Computed properties of TiW3S7Te (P3m1)

This crystal was derived from NbW3S7Te (P3m1; itself made from WS2 by substitution) by replacing Nb by Mo, then replacing Mo by Ti.

How was it computed?
Our DFT code relaxed the cell in r2SCAN+D3(BJ), with our DFT code's soft PAW datasets, plane waves to 500 eV, Gaussian smearing of 0.1 eV. A copy was also relaxed with the hybrid HSE06+D3(BJ) (our DFT code).

Computing times, on virtual CPUs of a shared AMD EPYC server
Method | k-points | One run
r2SCAN+D3(BJ) (our DFT code) | 11×11×1 | 47 s on 1 CPU
TASK (VASP) | 11×11×1 | not given
r2SCAN (VASP) | 11×11×1 | not given
HISS (our DFT code) | 6×6×1 | 60 s on 2 CPUs
HSE06+D3(BJ) (our DFT code) | 10×10×1 | 71 s on 4 CPUs
One run is the wall time to compute the 12-atom cell from scratch, at fixed geometry with those k-points, plus any analysis of its bands, orbitals and charges, which differs between methods.

The formation energy's elemental references include the S8 molecule. HSE06+D3(BJ) (our DFT code): In tests on layered crystals, this functional made a layer's own lattice about 1% too small, and put the layers about 3% too close. HSE06+D3(BJ) tends to make a metal's bands too wide and its moments too large, so a GGA is often nearer to measurement. The density of states is a broadened average over interpolated bands, and can be 20% or more from the value at the Fermi level itself.

Where are the atoms?
The crystal is trigonal (P3m1). Its primitive cell in extended XYZ format, in Å:
12
Lattice="3.2452 0 0 -1.6226 2.8104 0 0 0 25.0257" pbc="T T T"
S 0 1.874 7.923
S 1.623 0.937 1.783
S 0 1.874 10.992
S 1.623 0.937 4.854
S 0 1.874 20.075
S 1.623 0.937 14.038
S 1.623 0.937 17.064
Ti 0 1.874 15.554
Te 0 1.874 23.519
W 0 1.874 3.318
W 1.623 0.937 9.458
W 1.623 0.937 21.576

What does the calculation predict?
Property | Method and value
Formation energy (eV/atom) | r2SCAN+D3(BJ) gives −0.952, HSE06+D3(BJ) gives −0.972
Volume per atom (Å³) | r2SCAN+D3(BJ) gives 19.02, HSE06+D3(BJ) gives 17.74
Bulk modulus (GPa) | r2SCAN+D3(BJ) gives 57
Density of states within 0.4 eV of E_F (states/eV per atom) | r2SCAN+D3(BJ) gives 0.16, HSE06+D3(BJ) gives 0.10

It has no band gap in r2SCAN+D3(BJ), and the states at the Fermi level are mainly Ti d. It has none in HSE06+D3(BJ) either. The tight-binding model GFN1-xTB has no result, as it failed a test of convergence.

What is known of its stability?
At 0 K, rVV10 in our DFT code finds no imaginary vibration at the zone centre.